FePtNi2 (Pmma)

The starting structure is that of Ni3Fe (Pm-3m), with 1/3 of the Ni replaced by Pt in one ordered arrangement.

How was it computed?
The geometry is from PBEsol (VASP, 450 eV cutoff) under symmetry constraints. Values from the machine-learned potential PET-OMat-S follow a separate relaxation.

Computing times, on virtual CPUs of a shared server
Method | k-points | One run
PBEsol (VASP) | 8×11×8 | 2.3 min on 8 CPUs
PET-OMat-S | n/a | under 1 s on 1 CPU
One run is the wall time to compute the 8-atom cell from scratch, at fixed geometry with those k-points, plus any analysis of its bands, orbitals and charges, which differs between methods.

The density of states is a broadened average over interpolated bands, and can be 20% or more from the value at the Fermi level itself. Bulk FePtNi2 was computed with parallel spins. At its relaxed geometry under PBEsol, one antiparallel start ends about 20 meV per magnetic atom higher, and no other order was tried.

What does the calculation predict?
Property | PBEsol | PET-OMat-S
Formation energy (eV/atom) | −0.130 | −0.152
Spin moment per atom (μB) | 1.17 | n/a
Volume per atom (Å³) | 11.96 | 12.42
Bulk modulus (GPa) | n/a | 173
Density of states at E_F (states/eV per atom) | 0.80 | n/a

It has no band gap in PBEsol, and the states at the Fermi level are mainly Ni d and Fe d.

What is known of its stability?
At 0 K, PET-OMat-S finds no imaginary vibration in a supercell of 64 atoms.

Where are the atoms?
The crystal is orthorhombic (Pmma). Its primitive cell in JSON:
{"lattice_angstrom": [[5.2349, 0.0, 0.0], [0.0, 3.5438, 0.0], [0.0, 0.0, 5.1584]], "species": ["Fe", "Fe", "Ni", "Ni", "Ni", "Ni", "Pt", "Pt"], "fractional": [[0.75, 0.0, 0.7282], [0.25, 0.0, 0.2718], [0.5, 0.5, 0.5], [0.25, 0.0, 0.7353], [0.75, 0.0, 0.2647], [0.0, 0.5, 0.5], [0.5, 0.5, 0.0], [0.0, 0.5, 0.0]]}